Relaxed structures: Nb2C

In Nb2C, a fraction x of the C atoms was replaced by B. Every composition used one cell of 12 atoms with 4 of these sites, and the atoms and the lattice relaxed.

Nb8BC3 (C2/m), relaxed in PBEsol (VASP):
{"group": "C2/m", "cell": {"a": 9.86, "b": 6.161, "c": 7.368, "beta": 131.93}, "sites": [["B", "2a", 0, 0, 0], ["C", "2b", 0, 0.5, 0], ["C", "4h", 0, 0.2529, 0.5], ["Nb", "4i", 0.0524, 0, 0.3497], ["Nb", "4i", 0.0526, 0.5, 0.3457], ["Nb", "8j", 0.2092, 0.2554, 0.1553]]}

Nb4BC (Fdd2), relaxed in PBEsol (VASP):
{"group": "Fdd2", "cell": {"a": 9.937, "b": 10.962, "c": 6.211}, "sites": [["B", "8a", 0, 0, 0.0031], ["C", "8a", 0, 0, 0.4969], ["Nb", "16b", 0.1179, 0.1729, 0.5056], ["Nb", "16b", 0.1203, 0.175, 0.9944]]}

Nb8B3C (C2/m), relaxed in PBEsol (VASP):
{"group": "C2/m", "cell": {"a": 10.044, "b": 6.256, "c": 7.422, "beta": 132.5}, "sites": [["B", "2d", 0, 0.5, 0.5], ["B", "4g", 0, 0.2539, 0], ["C", "2c", 0, 0, 0.5], ["Nb", "4i", 0.2069, 0, 0.1497], ["Nb", "4i", 0.2125, 0.5, 0.1544], ["Nb", "8j", 0.056, 0.244, 0.3516]]}

Nb2B (Pnnm), relaxed in r2SCAN (VASP):
{"group": "Pnnm", "cell": {"a": 5.13, "b": 5.476, "c": 3.193}, "sites": [["B", "2a", 0, 0, 0], ["Nb", "4g", 0.2381, 0.3511, 0]]}

Nb2B (Pnnm), relaxed in PBEsol (VASP):
{"group": "Pnnm", "cell": {"a": 5.091, "b": 5.447, "c": 3.153}, "sites": [["B", "2a", 0, 0, 0], ["Nb", "4g", 0.2347, 0.3518, 0]]}
